Relaxed structures: LuCd

The outermost plane of Cd on both faces of a (110) film of LuCd was replaced by Pd, In or Hg. The film has 10 atoms in its cell. They relaxed, at the in-plane lattice that an earlier step gave it.

A (110) film of LuCd, about 13 Å thick, relaxed in PBEsol:
10
Lattice="3.6088 0 0 0 5.1037 0 0 0 23.2074" pbc="T T F"
Cd 1.804 0 6.501
Lu 0 2.552 6.527
Lu 0 0 9.029
Cd 1.804 2.552 9.056
Cd 1.804 0 11.604
Lu 0 2.552 11.604
Lu 0 0 14.178
Cd 1.804 2.552 14.152
Cd 1.804 0 16.706
Lu 0 2.552 16.681

A (110) film of LuCd, about 13 Å thick, relaxed in r2SCAN:
10
Lattice="3.6088 0 0 0 5.1037 0 0 0 23.2074" pbc="T T F"
Cd 1.804 0 6.43
Lu 0 2.552 6.433
Lu 0 0 8.998
Cd 1.804 2.552 9.016
Cd 1.804 0 11.604
Lu 0 2.552 11.604
Lu 0 0 14.209
Cd 1.804 2.552 14.192
Cd 1.804 0 16.778
Lu 0 2.552 16.774

A (110) film of LuCd, about 13 Å thick, with Pd for the outermost Cd, relaxed in PBEsol:
10
Lattice="3.6088 0 0 0 5.1037 0 0 0 23.2059" pbc="T T F"
Lu 0 2.552 6.575
Pd 1.804 0 6.959
Lu 0 0 8.991
Cd 1.804 2.552 9.073
Cd 1.804 0 11.603
Lu 0 2.552 11.603
Cd 1.804 2.552 14.133
Lu 0 0 14.215
Pd 1.804 0 16.247
Lu 0 2.552 16.631

A (110) film of LuCd, about 13 Å thick, with Pd for the outermost Cd, relaxed in r2SCAN:
10
Lattice="3.6088 0 0 0 5.1037 0 0 0 23.2059" pbc="T T F"
Lu 0 2.552 6.482
Pd 1.804 0 6.874
Lu 0 0 8.931
Cd 1.804 2.552 9.029
Cd 1.804 0 11.603
Lu 0 2.552 11.603
Cd 1.804 2.552 14.177
Lu 0 0 14.275
Pd 1.804 0 16.332
Lu 0 2.552 16.724

A (110) film of LuCd, about 13 Å thick, with In for the outermost Cd, relaxed in PBEsol:
10
Lattice="3.6088 0 0 0 5.1037 0 0 0 23.2059" pbc="T T F"
In 1.804 0 6.4
Lu 0 2.552 6.515
Lu 0 0 9.06
Cd 1.804 2.552 9.083
Cd 1.804 0 11.603
Lu 0 2.552 11.603
Lu 0 0 14.146
Cd 1.804 2.552 14.123
Lu 0 2.552 16.69
In 1.804 0 16.806

A (110) film of LuCd, about 13 Å thick, with In for the outermost Cd, relaxed in r2SCAN:
10
Lattice="3.6088 0 0 0 5.1037 0 0 0 23.2059" pbc="T T F"
In 1.804 0 6.314
Lu 0 2.552 6.399
Lu 0 0 9.026
Cd 1.804 2.552 9.031
Cd 1.804 0 11.603
Lu 0 2.552 11.603
Lu 0 0 14.18
Cd 1.804 2.552 14.175
Lu 0 2.552 16.807
In 1.804 0 16.892

A (110) film of LuCd, about 13 Å thick, with Hg for the outermost Cd, relaxed in PBEsol:
10
Lattice="3.6088 0 0 0 5.1037 0 0 0 23.2059" pbc="T T F"
Lu 0 2.552 6.505
Hg 1.804 0 6.596
Lu 0 0 9.023
Cd 1.804 2.552 9.068
Cd 1.804 0 11.603
Lu 0 2.552 11.603
Cd 1.804 2.552 14.138
Lu 0 0 14.183
Hg 1.804 0 16.61
Lu 0 2.552 16.701

A (110) film of LuCd, about 13 Å thick, with Hg for the outermost Cd, relaxed in r2SCAN:
10
Lattice="3.6088 0 0 0 5.1037 0 0 0 23.2059" pbc="T T F"
Lu 0 2.552 6.42
Hg 1.804 0 6.528
Lu 0 0 8.987
Cd 1.804 2.552 9.033
Cd 1.804 0 11.603
Lu 0 2.552 11.603
Lu 0 0 14.219
Cd 1.804 2.552 14.173
Hg 1.804 0 16.678
Lu 0 2.552 16.786
